Crystal record: AgGaAsI (I212121)

This crystal was derived from AgAlAsI (I212121; itself made from CuAlSe2 by substitution) by replacing Al by Ga.

How was it computed?
Structure relaxed by r2SCAN in our DFT code. Also run on that structure: the hybrid PBE0@PBE (GPAW). Relaxed separately: PBEsol (our DFT code).

Computing times, on virtual CPUs of a shared Intel Xeon (Granite Rapids) server
Method | k-points | One run
r2SCAN (our DFT code) | 5×5×5 | 3.1 min on 1 CPU
r2SCAN (VASP) | 5×5×5 | not given
PBEsol (our DFT code) | 5×5×5 | 2.8 min on 1 CPU
r2SCAN+rVV10 (VASP) | 5×5×5 | not given
PBE0@PBE (GPAW) | 3×3×3 | not given
One run is the wall time to compute the 8-atom cell from scratch, at fixed geometry with those k-points, plus any analysis of its bands, orbitals and charges, which differs between methods.

Spin-orbit coupling is left out of the properties listed below, though the crystal holds I. The formation energy's elemental references include the I2 molecule.

Where are the atoms?
The crystal is orthorhombic (I212121). Its primitive cell in extended XYZ format, in Å:
8
Lattice="-3.094 3.1121 6.0398 3.094 -3.1121 6.0398 3.094 3.1121 -6.0398" pbc="T T T"
Ga 0 1.556 1.029
Ga 3.094 1.556 -1.029
As 4.641 0.059 0
As 1.547 3.053 0
Ag 0 1.556 7.259
Ag 3.094 1.556 4.821
I -1.32 3.112 3.02
I 1.32 0 3.02

What does the calculation predict?
Property | Method and value
Band gap (eV) | r2SCAN gives 0.59, PBE0@PBE gives 1.61, PBEsol gives 0.20
Formation energy (eV/atom) | r2SCAN gives −0.228, PBEsol gives −0.155
Volume per atom (Å³) | r2SCAN gives 29.08, PBEsol gives 28.11
Bulk modulus (GPa) | PBEsol gives 42
Harmonic-mean electron mass (m_e) | r2SCAN gives 0.087
Harmonic-mean hole mass (m_e) | r2SCAN gives 0.19

In r2SCAN the gap is direct. Local-orbital vdW-DF2 in the program SIESTA disagrees on the volume per atom, giving 33.25 Å³.

What is known of its stability?
At 0 K, PBEsol finds no imaginary vibration at the zone centre.